Trigonal In2AlGaC2O2 from first principles

In2AlGaC2O2 was built from InGaCO (P3m1; itself made from GaN by substitution) by making a 1 + 1 superlattice of Ga and Al (0001) planes (on the ordered crystal's own axes).

Structure relaxed by PBEsol in the program VASP. Relaxed separately: the machine-learned potential SevenNet-0.

Computing times, on virtual CPUs of a shared server
Method | k-points | One run
PBEsol (VASP) | 13×13×4 | not given
r2SCAN (GPAW) | 13×13×4 | 2.7 min on 8 CPUs
SevenNet-0 | n/a | under 1 s on 1 CPU
One run is the wall time to compute the 8-atom cell from scratch, at fixed geometry with those k-points, plus any analysis of its bands, orbitals and charges, which differs between methods.

The density of states is a broadened average over interpolated bands, and can be 20% or more from the value at the Fermi level itself. The orbitals' densities at the program's own Fermi level add up to more than the PBEsol density of states. Two such values in three are over 10% too low, and some by half. The formation energy's elemental references include diamond-cubic C. The k-mesh alone can make changes of about 3% in the density of states, so its trend here is hardly resolved. A review of the runs doubts the density of states, as the average over energy may be centred away from the program's own Fermi level.

Property | Method and value
Formation energy (eV/atom) | PBEsol gives −0.476, SevenNet-0 gives −0.492
Volume per atom (Å³) | PBEsol gives 13.85, SevenNet-0 gives 14.31
Bulk modulus (GPa) | SevenNet-0 gives 133
Density of states within 0.4 eV of E_F (states/eV per atom) | PBEsol gives 0.12

It has no band gap in PBEsol.

At 0 K, SevenNet-0 finds no imaginary vibration in a supercell of 32 atoms.

The crystal is trigonal (P3m1). Its primitive cell in fractional coordinates:
a, b, c = 3.425, 3.425, 10.906 Å; α, β, γ = 90°, 90°, 120°
C 0 0 0.0424
C 0 0 0.5493
O 0.3333 0.6667 0.3244
O 0.3333 0.6667 0.8307
Al 0.3333 0.6667 0.0063
Ga 0.3333 0.6667 0.512
In 0 0 0.2382
In 0 0 0.7467